Relaxed structures: In3GaP3Sb

Films of In3GaP3Sb with (010) faces were cut to different thicknesses. Each has the bulk's composition, and bare surfaces. Indices refer to the conventional cell of the ordered crystal (Amm2). The in-plane lattice was held at the bulk's, and all atoms relaxed.

The (010) surface of In3GaP3Sb (Amm2), 8.4 Å film, relaxed in HSE06:
16
Lattice="11.932 0 0 0 4.2194 0 0 0 21.1969" pbc="T T F"
P 4.479 2.11 6.325
In 3.333 0 6.961
Sb 7.453 0 8.031
Ga 5.872 2.11 8.305
P 1.329 0 8.541
In 0.133 2.11 9.194
P 4.342 2.11 10.27
In 8.853 0 10.436
In 2.887 0 10.76
P 10.308 2.11 10.927
In 6.099 2.11 12.003
P 7.295 0 12.656
Ga 11.838 2.11 12.892
Sb 1.487 0 13.166
In 9.299 0 14.236
P 10.445 2.11 14.872

The (010) surface of In3GaP3Sb (Amm2), 8.4 Å film, relaxed in PBEsol:
16
Lattice="11.8766 0 0 0 4.2031 0 0 0 21.1969" pbc="T T F"
P 4.488 2.102 6.345
In 3.342 0 7.005
Sb 7.421 0 8.036
Ga 5.849 2.102 8.338
P 1.314 0 8.54
In 0.118 2.102 9.212
P 4.305 2.102 10.247
In 8.793 0 10.451
In 2.854 0 10.746
P 10.243 2.102 10.95
In 6.057 2.102 11.985
P 7.253 0 12.657
Ga 11.787 2.102 12.859
Sb 1.483 0 13.161
In 9.28 0 14.192
P 10.426 2.102 14.852

The (010) surface of In3GaP3Sb (Amm2), 8.4 Å film, relaxed in r2SCAN:
16
Lattice="11.9375 0 0 0 4.2215 0 0 0 21.1969" pbc="T T F"
P 4.497 2.111 6.334
In 3.342 0 6.965
Sb 7.463 0 8.034
Ga 5.884 2.111 8.312
P 1.317 0 8.525
In 0.114 2.111 9.18
P 4.345 2.111 10.257
In 8.85 0 10.452
In 2.881 0 10.745
P 10.314 2.111 10.94
In 6.083 2.111 12.017
P 7.286 0 12.672
Ga 11.853 2.111 12.884
Sb 1.495 0 13.163
In 9.311 0 14.232
P 10.466 2.111 14.862

The (010) surface of In3GaP3Sb (Amm2), 12.5 Å film, relaxed in HSE06:
24
Lattice="11.932 0 0 0 4.2194 0 0 0 25.378" pbc="T T F"
P 4.588 2.11 6.372
In 3.411 0 6.877
Sb 7.487 0 8.032
Ga 5.935 2.11 8.411
P 1.386 0 8.458
In 0.175 2.11 9.121
P 4.538 2.11 10.449
In 3.096 0 10.526
In 8.708 0 10.512
P 10.248 2.11 10.765
Sb 1.294 0 12.689
P 7.343 0 12.689
In 5.877 2.11 12.689
Ga 11.627 2.11 12.689
P 10.248 2.11 14.613
In 3.096 0 14.852
In 8.708 0 14.866
P 4.538 2.11 14.929
In 0.175 2.11 16.257
P 1.386 0 16.92
Ga 5.935 2.11 16.967
Sb 7.487 0 17.346
In 3.411 0 18.501
P 4.588 2.11 19.006

The (010) surface of In3GaP3Sb (Amm2), 12.5 Å film, relaxed in PBEsol:
24
Lattice="11.8766 0 0 0 4.2031 0 0 0 25.378" pbc="T T F"
P 4.604 2.102 6.403
In 3.421 0 6.923
Sb 7.448 0 8.042
P 1.38 0 8.464
Ga 5.907 2.102 8.453
In 0.177 2.102 9.159
In 3.071 0 10.525
In 8.658 0 10.52
P 4.516 2.102 10.453
P 10.18 2.102 10.782
Sb 1.281 0 12.689
P 7.298 0 12.689
In 5.834 2.102 12.689
Ga 11.567 2.102 12.689
P 10.18 2.102 14.596
In 3.071 0 14.853
In 8.658 0 14.858
P 4.516 2.102 14.925
In 0.177 2.102 16.219
P 1.38 0 16.914
Ga 5.907 2.102 16.925
Sb 7.448 0 17.336
In 3.421 0 18.455
P 4.604 2.102 18.975

The (010) surface of In3GaP3Sb (Amm2), 12.5 Å film, relaxed in r2SCAN:
24
Lattice="11.9375 0 0 0 4.2215 0 0 0 25.378" pbc="T T F"
P 4.603 2.111 6.379
In 3.419 0 6.88
Sb 7.495 0 8.031
P 1.379 0 8.446
Ga 5.944 2.111 8.413
In 0.163 2.111 9.114
P 4.544 2.111 10.437
In 3.094 0 10.517
In 8.711 0 10.517
P 10.25 2.111 10.775
Sb 1.295 0 12.689
P 7.337 0 12.689
In 5.869 2.111 12.689
Ga 11.636 2.111 12.689
P 10.25 2.111 14.603
In 3.094 0 14.861
In 8.711 0 14.861
P 4.544 2.111 14.941
In 0.163 2.111 16.264
P 1.379 0 16.932
Ga 5.944 2.111 16.965
Sb 7.495 0 17.347
In 3.419 0 18.498
P 4.603 2.111 18.999

The (010) surface of In3GaP3Sb (Amm2), 16.7 Å film, relaxed in HSE06:
32
Lattice="11.932 0 0 0 4.2194 0 0 0 29.5591" pbc="T T F"
P 4.593 2.11 6.367
In 3.42 0 6.886
Sb 7.519 0 7.99
Ga 5.969 2.11 8.385
P 1.397 0 8.468
In 0.204 2.11 9.171
P 4.565 2.11 10.423
In 3.116 0 10.528
In 8.766 0 10.456
P 10.281 2.11 10.824
P 7.371 0 12.621
In 5.906 2.11 12.645
Sb 1.322 0 12.687
Ga 11.682 2.11 12.762
In 8.94 0 14.62
P 4.44 2.11 14.808
P 10.406 2.11 14.751
In 2.974 0 14.939
Ga 5.716 2.11 16.797
P 1.405 0 16.938
Sb 7.288 0 16.872
In 11.872 2.11 16.914
P 4.315 2.11 18.735
In 9.082 0 19.031
In 2.8 0 19.103
P 10.531 2.11 19.137
In 6.17 2.11 20.388
P 7.363 0 21.091
Ga 0.003 2.11 21.174
Sb 1.553 0 21.569
In 9.386 0 22.673
P 10.559 2.11 23.192

The (010) surface of In3GaP3Sb (Amm2), 16.7 Å film, relaxed in PBEsol:
32
Lattice="11.8766 0 0 0 4.2031 0 0 0 29.5591" pbc="T T F"
P 4.609 2.102 6.409
In 3.429 0 6.944
Sb 7.483 0 8.006
Ga 5.945 2.102 8.435
P 1.389 0 8.483
In 0.207 2.102 9.224
P 4.546 2.102 10.434
In 3.094 0 10.534
In 8.721 0 10.469
P 10.214 2.102 10.859
P 7.329 0 12.625
Sb 1.31 0 12.693
In 5.868 2.102 12.654
Ga 11.624 2.102 12.776
In 8.893 0 14.618
P 4.414 2.102 14.806
P 10.352 2.102 14.753
In 2.955 0 14.941
Ga 5.685 2.102 16.784
P 1.391 0 16.934
Sb 7.249 0 16.866
In 11.807 2.102 16.905
P 4.276 2.102 18.7
In 9.032 0 19.025
In 2.783 0 19.09
P 10.484 2.102 19.125
In 6.146 2.102 20.335
P 7.327 0 21.076
Ga 0.006 2.102 21.124
Sb 1.545 0 21.553
In 9.368 0 22.615
P 10.547 2.102 23.15

The (010) surface of In3GaP3Sb (Amm2), 16.7 Å film, relaxed in r2SCAN:
32
Lattice="11.9375 0 0 0 4.2215 0 0 0 29.5591" pbc="T T F"
P 4.609 2.111 6.374
In 3.428 0 6.888
Sb 7.528 0 7.988
Ga 5.978 2.111 8.386
P 1.391 0 8.455
In 0.193 2.111 9.165
P 4.571 2.111 10.412
In 3.114 0 10.52
In 8.771 0 10.459
P 10.284 2.111 10.834
P 7.368 0 12.62
In 5.901 2.111 12.644
Sb 1.321 0 12.686
Ga 11.689 2.111 12.762
In 8.943 0 14.617
P 10.412 2.111 14.744
P 4.444 2.111 14.816
In 2.974 0 14.942
Ga 5.721 2.111 16.797
P 1.399 0 16.939
Sb 7.289 0 16.873
In 11.87 2.111 16.915
P 4.315 2.111 18.725
In 9.083 0 19.039
In 2.802 0 19.1
P 10.54 2.111 19.147
In 6.162 2.111 20.395
P 7.359 0 21.104
Ga 0.009 2.111 21.173
Sb 1.559 0 21.571
In 9.397 0 22.671
P 10.578 2.111 23.186

The (010) surface of In3GaP3Sb (Amm2), 20.9 Å film, relaxed in HSE06:
40
Lattice="11.932 0 0 0 4.2194 0 0 0 33.7402" pbc="T T F"
P 4.616 2.11 6.367
In 3.437 0 6.873
Sb 7.533 0 7.984
P 1.412 0 8.449
Ga 5.986 2.11 8.389
In 0.219 2.11 9.157
P 4.585 2.11 10.431
In 3.136 0 10.505
In 8.776 0 10.451
P 10.294 2.11 10.81
P 7.384 0 12.618
Sb 1.333 0 12.653
In 5.918 2.11 12.67
Ga 11.695 2.11 12.744
In 8.941 0 14.626
P 10.415 2.11 14.729
In 3.009 0 14.878
P 4.47 2.11 14.853
P 1.422 0 16.87
Sb 7.294 0 16.87
Ga 5.75 2.11 16.87
In 11.888 2.11 16.87
In 3.009 0 18.862
P 4.47 2.11 18.887
P 10.415 2.11 19.012
In 8.941 0 19.114
Ga 11.695 2.11 20.996
Sb 1.333 0 21.087
P 7.384 0 21.122
In 5.918 2.11 21.07
P 10.294 2.11 22.93
In 3.136 0 23.235
In 8.776 0 23.289
P 4.585 2.11 23.309
In 0.219 2.11 24.583
P 1.412 0 25.291
Ga 5.986 2.11 25.351
Sb 7.533 0 25.756
In 3.437 0 26.867
P 4.616 2.11 27.373

The (010) surface of In3GaP3Sb (Amm2), 20.9 Å film, relaxed in PBEsol:
40
Lattice="11.8766 0 0 0 4.2031 0 0 0 33.7402" pbc="T T F"
P 4.634 2.102 6.42
In 3.449 0 6.939
Sb 7.498 0 8.008
P 1.404 0 8.472
Ga 5.964 2.102 8.451
In 0.224 2.102 9.22
In 3.116 0 10.516
In 8.732 0 10.472
P 4.568 2.102 10.455
P 10.227 2.102 10.853
P 7.343 0 12.63
Sb 1.323 0 12.664
In 5.881 2.102 12.693
Ga 11.637 2.102 12.765
In 8.895 0 14.631
P 10.362 2.102 14.74
In 2.99 0 14.884
P 4.446 2.102 14.865
P 1.408 0 16.87
Sb 7.254 0 16.87
Ga 5.718 2.102 16.87
In 11.826 2.102 16.87
In 2.99 0 18.856
P 4.446 2.102 18.875
P 10.362 2.102 19.001
In 8.895 0 19.109
In 5.881 2.102 21.047
Ga 11.637 2.102 20.975
Sb 1.323 0 21.076
P 7.343 0 21.111
P 10.227 2.102 22.887
In 3.116 0 23.224
In 8.732 0 23.268
P 4.568 2.102 23.285
In 0.224 2.102 24.52
P 1.404 0 25.269
Ga 5.964 2.102 25.289
Sb 7.498 0 25.732
In 3.449 0 26.801
P 4.634 2.102 27.32

The (010) surface of In3GaP3Sb (Amm2), 20.9 Å film, relaxed in r2SCAN:
40
Lattice="11.9375 0 0 0 4.2215 0 0 0 33.7402" pbc="T T F"
P 4.631 2.111 6.374
In 3.446 0 6.874
Sb 7.542 0 7.982
P 1.405 0 8.435
Ga 5.997 2.111 8.39
In 0.208 2.111 9.15
P 4.592 2.111 10.419
In 3.134 0 10.495
In 8.781 0 10.453
P 10.297 2.111 10.819
P 7.381 0 12.616
Sb 1.333 0 12.651
In 5.914 2.111 12.669
Ga 11.703 2.111 12.743
In 8.944 0 14.622
P 10.422 2.111 14.722
In 3.01 0 14.879
P 4.474 2.111 14.86
P 1.418 0 16.87
Sb 7.295 0 16.87
Ga 5.754 2.111 16.87
In 11.889 2.111 16.87
In 3.01 0 18.861
P 4.474 2.111 18.88
P 10.422 2.111 19.019
In 8.944 0 19.118
Ga 11.703 2.111 20.997
Sb 1.333 0 21.089
P 7.381 0 21.124
In 5.914 2.111 21.071
P 10.297 2.111 22.921
In 3.134 0 23.245
In 8.781 0 23.287
P 4.592 2.111 23.321
In 0.208 2.111 24.59
P 1.405 0 25.305
Ga 5.997 2.111 25.35
Sb 7.542 0 25.758
In 3.446 0 26.866
P 4.631 2.111 27.366
